Monoclinic W2SSe2Te from first principles

The starting structure is that of WS2 (R3m), with 1/2 of the S replaced by Se and 1/4 of the S replaced by Te in one ordered arrangement.

Method
Structure relaxed by r2SCAN+D3(BJ) in the program VASP. Also run on that structure: the hybrid HSE06@PBE (GPAW). Relaxed separately: rev-vdW-DF2 (VASP).

Computing times, on virtual CPUs of a shared AMD EPYC server
Method | k-points | One run
r2SCAN+D3(BJ) (VASP) | 8×5×8 | not given
r2SCAN+D3(BJ) (GPAW) | 8×5×8 | 3.8 min on 8 CPUs
rev-vdW-DF2 (VASP) | 8×5×8 | not given
r2SCAN+rVV10 (VASP) | 8×5×8 | not given
HSE06@PBE (GPAW) | 5×3×5 | 10 min on 2 CPUs
One run is the wall time to compute the 6-atom cell from scratch, at fixed geometry with those k-points, plus any analysis of its bands, orbitals and charges, which differs between methods.

Spin-orbit coupling is left out of the properties listed below, though the crystal holds Te and W. The formation energy's elemental references include the S8 molecule.

Structure
The crystal is monoclinic (Cm). Its primitive cell in JSON:
{"lattice_angstrom": [[0.0, 3.3252, 0.0], [5.7529, 0.0, -0.0028], [-1.0881, -1.6626, -6.6598]], "species": ["S", "Se", "Se", "Te", "W", "W"], "fractional": [[0.8804, 0.2909, 0.7608], [0.1206, 0.3785, 0.2412], [0.3715, 0.7824, 0.7429], [0.6342, 0.8842, 0.2684], [0.4942, 0.4896, 0.9885], [0.993, 0.0058, 0.986]]}

Stability
At 0 K, the machine-learned potential MACE-MPA-0+D3(BJ) finds no imaginary vibration in a supercell of 12 atoms.

Properties
Property | r2SCAN+D3(BJ) | HSE06@PBE | rev-vdW-DF2
Band gap (eV) | 0.96 | 1.25 | 0.82
Formation energy (eV/atom) | −0.546 | n/a | −0.504
Volume per atom (Å³) | 21.24 | n/a | 21.29
Harmonic-mean electron mass (m_e) | 0.512 | n/a | 0.493

In r2SCAN+D3(BJ) the gap is indirect; the valence edge is mainly W d; the conduction edge is mainly W d.